Relaxed structures: InGaAl2N4

The amount of Mg in InGaAl2N4 was varied, by putting it in place of one Al atom (site 1 of 2) in cells of 32 and 16 atoms. In each cell the atoms and the lattice relaxed.

Mg substituting for Al (site 1 of 2) in InGaAl2N4 (Cm), 12.5% Mg, spin-polarized, relaxed in PBE (VASP):
32
Lattice="0 6.5243 0 2.7087 3.2622 -4.9772 -9.4162 -3.2622 -5.0475" pbc="T T T"
Al -7.149 1.639 -9.206
Al -7.149 4.885 -9.206
N -5.431 1.638 -8.245
N -5.431 4.886 -8.245
Al -5.311 0 -7.159
Al -5.312 3.262 -7.13
In -8.497 0 -6.678
In -2.449 1.633 -6.652
In -2.449 4.891 -6.652
N -3.698 6.524 -6.213
N -3.696 3.262 -6.09
N -6.589 0 -5.709
N -6.638 3.262 -5.745
N -0.537 4.892 -5.68
N -0.537 8.157 -5.68
Ga -6.555 -1.65 -4.591
Ga -6.555 1.65 -4.591
Ga -0.482 3.262 -4.551
Ga -0.472 6.524 -4.535
Mg -3.755 0 -4.167
Al -3.802 3.262 -4.189
N -4.798 1.725 -3.753
N -4.798 4.799 -3.753
N 1.343 3.262 -3.731
N 1.349 6.524 -3.732
N -2.053 3.262 -3.218
N -1.902 6.524 -3.139
Al -1.907 1.628 -2.097
Al -1.907 4.896 -2.097
In 0.861 6.524 -1.652
N -0.318 1.652 -1.055
N -0.318 4.873 -1.055

Mg substituting for Al (site 1 of 2) in InGaAl2N4 (Cm), 25% Mg, spin-polarized, relaxed in PBE (VASP):
16
Lattice="-3.3977 -1.6438 -5.0381 -6.0903 1.6376 -0.0679 0.006 6.5728 -0.0032" pbc="T T T"
Ga -6.619 1.625 -4.639
Ga -6.59 4.938 -4.613
Al -3.843 0.002 -4.213
Mg -3.8 3.276 -4.184
N -4.855 1.542 -3.8
N -4.814 5.025 -3.784
N -8.195 1.648 -3.312
N -8.045 4.91 -3.235
Al -1.957 4.925 -2.156
Al -1.93 1.647 -2.118
In -5.182 1.641 -1.71
In -5.197 4.927 -1.699
N -6.431 6.588 -1.263
N -6.41 3.272 -1.135
N -3.278 1.636 -0.742
N -3.267 4.928 -0.721
